Relaxed structures: Mg3Y2CuAu

The Au and Cu atoms of Mg3Y2CuAu were arranged in different patterns on the sites that they share. All patterns used one cell of 21 atoms with 6 of these sites, and the atoms and the lattice relaxed.

Mg3Y2CuAu (C2), Amm2 order, relaxed in PBEsol:
{"group": "C2", "cell": {"a": 4.422, "b": 20.473, "c": 3.503, "beta": 90.19}, "sites": [["Au", "2a", 0, 0.7126, 0], ["Cu", "2a", 0, 0.2895, 0], ["Mg", "2a", 0, 0.4215, 0], ["Mg", "2a", 0, 0.5758, 0], ["Mg", "2b", 0, 0.9997, 0.5], ["Y", "2b", 0, 0.1727, 0.5], ["Y", "2b", 0, 0.8281, 0.5]]}

Mg3Y2CuAu (C2), Amm2 order, relaxed in r2SCAN:
{"group": "C2", "cell": {"a": 4.442, "b": 20.658, "c": 3.543, "beta": 90.14}, "sites": [["Au", "2b", 0, 0.7122, 0.5], ["Cu", "2b", 0, 0.2899, 0.5], ["Mg", "2a", 0, 0.9998, 0], ["Mg", "2b", 0, 0.422, 0.5], ["Mg", "2b", 0, 0.5755, 0.5], ["Y", "2a", 0, 0.1727, 0], ["Y", "2a", 0, 0.8279, 0]]}

Mg3Y2CuAu (P1), relaxed in r2SCAN:
21
Lattice="-4.4808 0.1147 3.5189 4.4871 0.2225 7.0456 -2.2491 10.1674 -3.1929" pbc="T T T"
Y -2.226 6.756 0.139
Y 0.029 3.543 0.206
Mg -2.235 1.602 1.926
Au -2.175 4.358 1.925
Au -4.55 6.043 1.904
Cu 0.056 5.957 1.881
Mg -0.008 8.747 1.909
Mg -4.481 8.814 1.899
Mg 0.03 0.13 3.512
Y -2.234 6.837 3.64
Y 0.052 3.678 3.739
Mg -2.22 1.781 5.442
Mg -0.017 8.898 5.446
Mg 2.232 1.762 5.487
Cu -2.289 4.548 5.454
Cu 2.237 4.5 5.514
Au -0.007 6.101 5.455
Mg -0.012 0.227 7.039
Mg 4.475 0.225 7.032
Y -2.299 6.95 7.15
Y -0.051 3.767 7.259

Mg3Y2CuAu (C2), C2 order, relaxed in r2SCAN:
{"group": "C2", "cell": {"a": 8.345, "b": 20.622, "c": 5.69, "beta": 95.64}, "sites": [["Au", "2a", 0, 0.1271, 0], ["Au", "4c", 0.1661, 0.0422, 0.3494], ["Cu", "2a", 0, 0.548, 0], ["Cu", "4c", 0.1671, 0.6204, 0.3186], ["Mg", "2a", 0, 0.259, 0], ["Mg", "2a", 0, 0.4111, 0], ["Mg", "2b", 0, 0.3341, 0.5], ["Mg", "4c", 0.1646, 0.9081, 0.338], ["Mg", "4c", 0.1664, 0.8324, 0.8341], ["Mg", "4c", 0.1676, 0.7548, 0.3296], ["Y", "2b", 0, 0.1623, 0.5], ["Y", "2b", 0, 0.5073, 0.5], ["Y", "4c", 0.1606, 0.6592, 0.8237], ["Y", "4c", 0.1728, 0.0055, 0.8459]]}
